Crystal record: MoZrVTe6 (Cm)

MoZrVTe6 was modelled from HfZrVTe6 (Cm; itself made from ZrTe2 by substitution) by replacing Hf by Mo.

The geometry is from r2SCAN+rVV10 (500 eV cutoff) under symmetry constraints. Single-point runs followed with the hybrid HSE06. Values from rVV10 follow a separate relaxation.

Computing times, on virtual CPUs of a shared AMD EPYC server
Method | k-points | One run
r2SCAN+rVV10 | 8×8×3 | 90 s on 2 CPUs
rVV10 | 8×8×3 | 1.9 min on 1 CPU
HSE06 | 8×8×3 | 83 s on 8 CPUs
PBEsol+DMFT (w2dynamics) | 10×10×4 | not given
One run is the wall time to compute the 9-atom cell from scratch, at fixed geometry with those k-points, plus any analysis of its bands, orbitals and charges, which differs between methods. DMFT's k-points and times are for primitive cells, which can have fewer atoms, and one run covers its bands and all the iterations of its loop.

A machine-learned potential finds that this structure, once disturbed, distorts and gains at least 20 meV per atom. HSE06 tends to make a metal's bands too wide and its moments too large, so a GGA is often nearer to measurement. The density of states is a broadened average over interpolated bands, and can be 20% or more from the value at the Fermi level itself.

data_MoZrVTe6
_symmetry_space_group_name_H-M 'Cm'
_symmetry_Int_Tables_number 8
_cell_length_a 14.685
_cell_length_b 3.685
_cell_length_c 9.439
_cell_angle_alpha 90
_cell_angle_beta 109.82
_cell_angle_gamma 90
loop_
_atom_site_label
_atom_site_fract_x
_atom_site_fract_y
_atom_site_fract_z
V1 0.7007 0 0.3841
Zr1 0.9738 0 0.9647
Te1 0.3232 0 0.3571
Te2 0.0529 0 0.3035
Te3 0.9732 0 0.6722
Te4 0.6859 0 0.6469
Te5 0.6362 0 0.0632
Te6 0.3308 0 0.9632
Mo1 0.3231 0 0.6451

Property | Method and value
Formation energy (eV/atom) | r2SCAN+rVV10 gives −0.492, rVV10 gives −0.349
Volume per atom (Å³) | r2SCAN+rVV10 gives 26.69, rVV10 gives 27.57
Density of states at E_F (states/eV per atom) | r2SCAN+rVV10 gives 0.42, HSE06 gives 0.24, rVV10 gives 0.54

It has no band gap in r2SCAN+rVV10, and the states at the Fermi level are mainly Te p, Mo d and V d. It has none in HSE06 either. Dynamical mean-field theory (PBEsol+DMFT in w2dynamics; U = 3.2 eV and J = 0.53 eV on Mo d; U = 4.9 eV and J = 0.64 eV on V d; a static U of 2 eV on Te p) describes the paramagnet at 600 K. Such results depend on U and J, and some true Mott insulators stay metals. The paramagnet is a Fermi liquid. It has a mass enhancement of 1.2 and no large unscreened d moment.